Crystal record: HfZr2Co3Ni3Ga3 (Imm2)

This crystal was modelled from HfCoNiGa (F-43m) by replacing 66.7% of the Hf by Zr in an ordered pattern.

Structure relaxed by PBEsol in our DFT code. Also run on that structure: the hybrid HSE06 (our DFT code) and TM (VASP). Relaxed separately: r2SCAN (our DFT code).

Computing times, on virtual CPUs of a shared AMD EPYC server
Method | k-points | One run
PBEsol (our DFT code) | 8×8×8 | 79 s on 8 CPUs
r2SCAN (our DFT code) | 8×8×8 | 2.9 min on 2 CPUs
TM (VASP) | 8×8×8 | not given
HSE06 (our DFT code) | 8×8×8 | 4.1 min on 16 CPUs
One run is the wall time to compute the 12-atom cell from scratch, at fixed geometry with those k-points, plus any analysis of its bands, orbitals and charges, which differs between methods.

HSE06 tends to make a metal's bands too wide and its moments too large, so a GGA is often nearer to measurement. TM is Tao and Mo's meta-GGA, which comes from an expansion of the density matrix. The density of states is a broadened average over interpolated bands, and can be 20% or more from the value at the Fermi level itself. The spins were started parallel, and another order may lie lower.

data_HfZr2Co3Ni3Ga3
_symmetry_space_group_name_H-M 'Imm2'
_symmetry_Int_Tables_number 44
_cell_length_a 4.239
_cell_length_b 12.722
_cell_length_c 5.995
_cell_angle_alpha 90
_cell_angle_beta 90
_cell_angle_gamma 90
loop_
_atom_site_label
_atom_site_fract_x
_atom_site_fract_y
_atom_site_fract_z
Co1 0 0.166 0.2491
Co2 0 0.5 0.2515
Ni1 0 0.1657 0.7514
Ni2 0.5 0 0.2477
Ga1 0 0.3334 0.5001
Ga2 0 0 0.4998
Zr1 0 0.3333 0
Hf1 0 0 0

Property | PBEsol | HSE06 | r2SCAN | TM
Formation energy (eV/atom) | −0.502 | n/a | n/a | n/a
Spin moment per atom (μB) | 0.06 | 0.50 | 0.50 | 0.45
Volume per atom (Å³) | 13.47 | n/a | n/a | n/a
Density of states within 0.4 eV of E_F (states/eV per atom) | 0.83 | 0.13 | 0.26 | 0.51

It has no band gap in PBEsol, and the states at the Fermi level are mainly Co d and Ni d. It has none in HSE06 either.